Computed properties of Ga5In2P4Sb3 (R3m)

Ga5In2P4Sb3 was modelled from Ga5Al2P4Sb3 (R3m; itself made from GaP by substitution) by replacing Al by In.

We optimised the atoms and lattice with plane-wave r2SCAN in VASP, keeping the symmetry. For comparison we relaxed it with PBEsol (VASP) and the machine-learned potential MACE-MPA-0.

Computing times, on virtual CPUs of a shared Intel Xeon server
Method | k-points | One run
r2SCAN (VASP) | 7×7×7 | 3.3 min on 12 CPUs
PBEsol (VASP) | 7×7×7 | 2.9 min on 8 CPUs
MS0 (VASP) | 7×7×7 | 10 min on 4 CPUs
MACE-MPA-0 | n/a | under 1 s on 1 CPU
One run is the wall time to compute the 14-atom cell from scratch, at fixed geometry with those k-points, plus any analysis of its bands, orbitals and charges, which differs between methods.

The formation energy's elemental references include orthorhombic P.

The crystal is trigonal (R3m). Its primitive cell in extended XYZ format, in Å:
14
Lattice="0 2.0692 -3.5839 0 -4.1384 0 -24.0121 0 2.3893" pbc="T T T"
In -13.759 -2.069 -1.195
In -3.002 -2.069 -1.195
P -21.424 -2.069 -1.195
P -18.368 0 0
P -7.616 0 0
P -0.471 -2.069 -1.195
Ga -23.792 -2.069 -1.195
Ga -20.744 0 0
Ga -17.699 -2.069 1.195
Ga -9.974 0 0
Ga -6.938 0 -2.389
Sb -15.044 -2.069 1.195
Sb -10.965 -2.069 -1.195
Sb -4.292 0 -2.389

Property | Method and value
Formation energy (eV/atom) | r2SCAN gives −0.235, PBEsol gives −0.124, MACE-MPA-0 gives −0.167
Volume per atom (Å³) | r2SCAN gives 25.44, PBEsol gives 25.09, MACE-MPA-0 gives 26.12
Bulk modulus (GPa) | MACE-MPA-0 gives 52

It has no band gap in r2SCAN.

At 0 K, MACE-MPA-0 finds no imaginary vibration in a supercell of 56 atoms.